Relaxed structures: GaAlN2

Biaxial strain was applied to GaAlN2 in the (0001) plane. Positive strain is tensile. The atoms and the rest of the lattice relaxed, so that the only stress is the imposed one.

GaAlN2 (P3m1), relaxed in PBE (VASP):
{"group": "P3m1", "cell": {"a": 3.173, "c": 20.538}, "sites": [["Al", "1a", 0, 0, 0.1261], ["Al", "1a", 0, 0, 0.369], ["Al", "1c", "2/3", "1/3", 0.0046], ["Al", "1c", "2/3", "1/3", 0.2476], ["Ga", "1a", 0, 0, 0.6227], ["Ga", "1a", 0, 0, 0.8797], ["Ga", "1c", "2/3", "1/3", 0.4944], ["Ga", "1c", "2/3", "1/3", 0.7511], ["N", "1a", 0, 0, 0.219], ["N", "1a", 0, 0, 0.4619], ["N", "1a", 0, 0, 0.7192], ["N", "1a", 0, 0, 0.9765], ["N", "1c", "2/3", "1/3", 0.0975], ["N", "1c", "2/3", "1/3", 0.3405], ["N", "1c", "2/3", "1/3", 0.5908], ["N", "1c", "2/3", "1/3", 0.8476]]}

GaAlN2 (P3m1), -1% biaxial strain in the (0001) plane, relaxed in PBE (VASP):
{"group": "P3m1", "cell": {"a": 3.142, "c": 20.637}, "sites": [["Al", "1a", 0, 0, 0.1264], ["Al", "1a", 0, 0, 0.3693], ["Al", "1c", "2/3", "1/3", 0.0048], ["Al", "1c", "2/3", "1/3", 0.2479], ["Ga", "1a", 0, 0, 0.6231], ["Ga", "1a", 0, 0, 0.88], ["Ga", "1c", "2/3", "1/3", 0.4948], ["Ga", "1c", "2/3", "1/3", 0.7515], ["N", "1a", 0, 0, 0.2187], ["N", "1a", 0, 0, 0.4616], ["N", "1a", 0, 0, 0.7189], ["N", "1a", 0, 0, 0.9761], ["N", "1c", "2/3", "1/3", 0.0972], ["N", "1c", "2/3", "1/3", 0.3403], ["N", "1c", "2/3", "1/3", 0.5905], ["N", "1c", "2/3", "1/3", 0.8472]]}

GaAlN2 (P3m1), +1% biaxial strain in the (0001) plane, relaxed in PBE (VASP):
{"group": "P3m1", "cell": {"a": 3.205, "c": 20.436}, "sites": [["Al", "1a", 0, 0, 0.1259], ["Al", "1a", 0, 0, 0.3686], ["Al", "1c", "2/3", "1/3", 0.0044], ["Al", "1c", "2/3", "1/3", 0.2473], ["Ga", "1a", 0, 0, 0.6224], ["Ga", "1a", 0, 0, 0.8795], ["Ga", "1c", "2/3", "1/3", 0.494], ["Ga", "1c", "2/3", "1/3", 0.7508], ["N", "1a", 0, 0, 0.2193], ["N", "1a", 0, 0, 0.4621], ["N", "1a", 0, 0, 0.7195], ["N", "1a", 0, 0, 0.9769], ["N", "1c", "2/3", "1/3", 0.0979], ["N", "1c", "2/3", "1/3", 0.3407], ["N", "1c", "2/3", "1/3", 0.5911], ["N", "1c", "2/3", "1/3", 0.848]]}

GaAlN2 (P3m1), +2% biaxial strain in the (0001) plane, relaxed in PBE (VASP):
{"group": "P3m1", "cell": {"a": 3.237, "c": 20.333}, "sites": [["Al", "1a", 0, 0, 0.1257], ["Al", "1a", 0, 0, 0.3682], ["Al", "1c", "2/3", "1/3", 0.0042], ["Al", "1c", "2/3", "1/3", 0.247], ["Ga", "1a", 0, 0, 0.622], ["Ga", "1a", 0, 0, 0.8792], ["Ga", "1c", "2/3", "1/3", 0.4935], ["Ga", "1c", "2/3", "1/3", 0.7505], ["N", "1a", 0, 0, 0.2196], ["N", "1a", 0, 0, 0.4623], ["N", "1a", 0, 0, 0.7199], ["N", "1a", 0, 0, 0.9773], ["N", "1c", "2/3", "1/3", 0.0982], ["N", "1c", "2/3", "1/3", 0.3409], ["N", "1c", "2/3", "1/3", 0.5913], ["N", "1c", "2/3", "1/3", 0.8484]]}

GaAlN2 (P3m1), +2% biaxial strain in the (0001) plane, other dimensions held, relaxed in PBE (VASP):
{"group": "P3m1", "cell": {"a": 3.237, "c": 20.538}, "sites": [["Al", "1a", 0, 0, 0.1259], ["Al", "1a", 0, 0, 0.3685], ["Al", "1c", "2/3", "1/3", 0.0044], ["Al", "1c", "2/3", "1/3", 0.2472], ["Ga", "1a", 0, 0, 0.6223], ["Ga", "1a", 0, 0, 0.8794], ["Ga", "1c", "2/3", "1/3", 0.4938], ["Ga", "1c", "2/3", "1/3", 0.7508], ["N", "1a", 0, 0, 0.2193], ["N", "1a", 0, 0, 0.4622], ["N", "1a", 0, 0, 0.7196], ["N", "1a", 0, 0, 0.977], ["N", "1c", "2/3", "1/3", 0.098], ["N", "1c", "2/3", "1/3", 0.3407], ["N", "1c", "2/3", "1/3", 0.5911], ["N", "1c", "2/3", "1/3", 0.8481]]}
